Fe6ZnO8 (Fm-3m)

The starting structure is that of Cu6CdO8 (Fm-3m), with Cu replaced by Fe, and Cd replaced by Zn.

Method
VASP relaxed the atoms and the lattice in PBE+U, with PBE PAW potentials (O, Fe_pv, Zn), a 520 eV cutoff, Gaussian smearing of 0.05 eV, U = 5.3 eV on Fe d and 4×4×4 k-points along the computed cell's own vectors. r2SCAN was run once at that geometry, with no U, from the same starting spins. The spins are collinear and spin–orbit coupling is left out, so no moment has an orbital part. An atom's moment is the part within a sphere round it, so the atoms' moments needn't add up to the cell's. In a test, such moments on V to Ni lay typically 0.2 to 0.4 μB from measured ordered moments. In a test, a search of spin orders like the one below ended with antiparallel spins for three in four known antiferromagnets, and with parallel ones for seven in eight ferromagnets.

Computing times, on virtual CPUs of a shared server
Method | k-points | Work | Runs | Total CPU time
PBE+U (VASP) | 4×4×4 | 1 cell of 15 atoms, relaxed | 5 | 4.9 h
r2SCAN (VASP) | 4×4×4 | 1 cell of 15 atoms, fixed geometry | 1 | 22 min
A total includes any relaxation, mostly from another method's geometry, and further runs for band edges, spin states, other properties or references, whose cells and meshes can differ.

A machine-learned potential finds that the relaxed structure, once disturbed, distorts and gains about 26 meV per atom or more. In a metal, r2SCAN tends to overstate moments. The PBE+U formation energy is against the pure elements, each relaxed by the same method but with no U on Fe. It includes the fitted corrections of Wang et al. (2021) that the Materials Project uses: −0.687 eV for each O and −2.256 eV for each Fe. In a test on known compounds, such values lay typically 0.05 eV per atom from measured enthalpies, and over 0.18 in one case of ten. It doesn't show whether the crystal is stable against other compounds.

Results
Net spin moment of the 15-atom cell: PBE+U gives 22.00 μB, r2SCAN gives 22.00 μB
Formation energy: PBE+U gives −1.386 eV/atom
Volume: PBE+U gives 13.98 Å³ per atom

In PBE+U the state given has parallel spins, and no gap or one of under 0.1 eV. Its spins started with sizes of 5 μB on Fe. The crystal was first relaxed from a start with parallel spins, and two other patterns of signs were then tried at that geometry. The first state is the one given. The nearest other had antiparallel spins that don't cancel, with a net moment of 14.00 μB for this cell, and lay 27 meV per atom of Fe above it. An order that wasn't tried may lie lower. The relaxation kept the symmetry of the atoms and their starting spins. Any distortions of under 0.02 Å were then averaged out.

Structure
The crystal is cubic, Fm-3m (No. 225), with a = 9.432 Å. These and the sites are of the conventional cell, and the computed one has 15 atoms.

Element | Site | Position | Spin moment in PBE+U (μB) | Spin moment in r2SCAN (μB)
O | 32f | 0.1420, 0.1420, 0.1420 | 0.00 | 0.12
Fe | 24d | 0, 1/4, 1/4 | 3.61 | 3.45
Zn | 4a | 0, 0, 0 | 0.04 | 0.04